Relaxed structures: In3AlSb4

Films of In3AlSb4 with (100) faces were cut to different thicknesses. Each has the bulk's composition, and bare surfaces. Indices refer to the conventional cell of the ordered crystal (C2/m). On the cubic axes of the simpler crystal in which Al and In aren't told apart, (100) is of the type {111}. The in-plane lattice was held at the bulk's, and all atoms relaxed.

In3AlSb4 (C2/m), relaxed in PBEsol:
{"group": "C2/m", "cell": {"a": 14.215, "b": 4.178, "c": 7.189, "beta": 99.32}, "sites": [["Al", "2a", 0, 0, 0], ["In", "2d", 0, 0.5, 0.5], ["In", "4i", 0.2413, 0, 0.7477], ["Sb", "4i", 0.1149, 0.5, 0.8898], ["Sb", "4i", 0.1215, 0, 0.3564]]}

In3AlSb4 (C2/m), relaxed in r2SCAN:
{"group": "C2/m", "cell": {"a": 14.263, "b": 4.22, "c": 7.279, "beta": 99.5}, "sites": [["Al", "2a", 0, 0, 0], ["In", "2d", 0, 0.5, 0.5], ["In", "4i", 0.2426, 0, 0.7489], ["Sb", "4i", 0.115, 0.5, 0.8883], ["Sb", "4i", 0.1214, 0, 0.3582]]}

The (100) surface of In3AlSb4 (C2/m), 7.0 Å film, relaxed in PBEsol:
8
Lattice="4.1777 0 0 0 7.1888 0 0 0 19.7691" pbc="T T F"
In 2.089 6.168 7.679
Sb 0 0.976 7.83
Sb 2.089 3.312 8.222
Al 2.089 1.15 9.885
In 0 4.744 9.885
Sb 2.089 6.177 11.548
Sb 0 1.324 11.94
In 2.089 3.32 12.09

The (100) surface of In3AlSb4 (C2/m), 7.0 Å film, relaxed in r2SCAN:
8
Lattice="4.2189 0 0 0 7.2792 0 0 0 19.7691" pbc="T T F"
In 2.109 6.248 7.601
Sb 0 0.939 7.823
Sb 2.109 3.38 8.234
Al 2.109 1.164 9.885
In 0 4.804 9.885
Sb 2.109 6.228 11.535
Sb 0 1.39 11.946
In 2.109 3.359 12.168

The (100) surface of In3AlSb4 (C2/m), 14.0 Å film, relaxed in PBEsol:
16
Lattice="4.1777 0 0 0 7.1888 0 0 0 26.7829" pbc="T T F"
In 2.089 5.513 7.381
Sb 2.089 2.407 7.933
Sb 0 0.257 8.677
In 0 4.073 9.568
Al 2.089 1.503 10.554
Sb 2.089 5.945 10.836
Sb 0 2.463 12.035
In 0 6.599 13.057
In 2.089 4.039 13.726
Sb 2.089 0.986 14.748
Sb 0 4.693 15.947
Al 0 1.946 16.229
In 2.089 6.565 17.215
Sb 2.089 3.192 18.106
Sb 0 1.043 18.85
In 0 5.125 19.402

The (100) surface of In3AlSb4 (C2/m), 21.0 Å film, relaxed in PBEsol:
24
Lattice="4.1777 0 0 0 7.1888 0 0 0 33.7966" pbc="T T F"
Sb 0 1.049 7.647
Sb 2.089 3.237 7.858
In 2.089 6.175 8.005
Al 2.089 1.35 9.934
In 0 4.576 9.884
Sb 2.089 6.106 11.383
Sb 0 2.201 11.551
In 2.089 3.579 13.244
In 0 7.079 13.483
Sb 0 4.577 15.196
Sb 2.089 1.234 15.269
Al 0 2.3 16.898
In 2.089 5.894 16.898
Sb 2.089 3.365 18.527
Sb 0 0.022 18.6
In 0 4.709 20.314
In 2.089 1.02 20.552
Sb 0 2.398 22.246
Sb 2.089 5.682 22.414
In 0 0.023 23.913
Al 2.089 3.249 23.863
In 2.089 5.613 25.792
Sb 2.089 1.362 25.938
Sb 0 3.551 26.149

The (100) surface of In3AlSb4 (C2/m), 21.0 Å film, relaxed in r2SCAN:
24
Lattice="4.2189 0 0 0 7.2792 0 0 0 33.7966" pbc="T T F"
Sb 0 1.014 7.588
Sb 2.109 3.183 7.865
In 2.109 6.195 8.007
In 0 4.644 9.91
Al 2.109 1.34 9.968
Sb 2.109 6.174 11.356
Sb 0 2.253 11.546
In 2.109 3.552 13.318
In 0 7.169 13.465
Sb 0 4.662 15.166
Sb 2.109 1.211 15.286
Al 0 2.328 16.898
In 2.109 5.968 16.898
Sb 2.109 3.446 18.511
Sb 0 7.274 18.631
In 0 4.767 20.331
In 2.109 1.105 20.478
Sb 0 2.404 22.251
Sb 2.109 5.762 22.441
Al 2.109 3.317 23.829
In 0 0.013 23.887
In 2.109 5.741 25.789
Sb 2.109 1.474 25.931
Sb 0 3.643 26.209
